Relaxed structures: LaTe

In LaTe, every La atom was replaced by Sr, Sn or Pb. Each began in the structure of LaTe, and the atoms and the lattice relaxed within its symmetry.

LaTe (Fm-3m), relaxed in MS2 (VASP):
{"group": "Fm-3m", "cell": {"a": 6.428}, "sites": [["La", "4a", 0, 0, 0], ["Te", "4b", 0, 0, 0.5]]}

LaTe (Fm-3m), relaxed in LDA (CP2K):
{"group": "Fm-3m", "cell": {"a": 6.367}, "sites": [["La", "4a", 0, 0, 0], ["Te", "4b", 0, 0, 0.5]]}

SrTe (Fm-3m), relaxed in MS2 (VASP):
{"group": "Fm-3m", "cell": {"a": 6.694}, "sites": [["Sr", "4a", 0, 0, 0], ["Te", "4b", 0, 0, 0.5]]}

SnTe (Fm-3m), relaxed in MS2 (VASP):
{"group": "Fm-3m", "cell": {"a": 6.285}, "sites": [["Sn", "4a", 0, 0, 0], ["Te", "4b", 0, 0, 0.5]]}
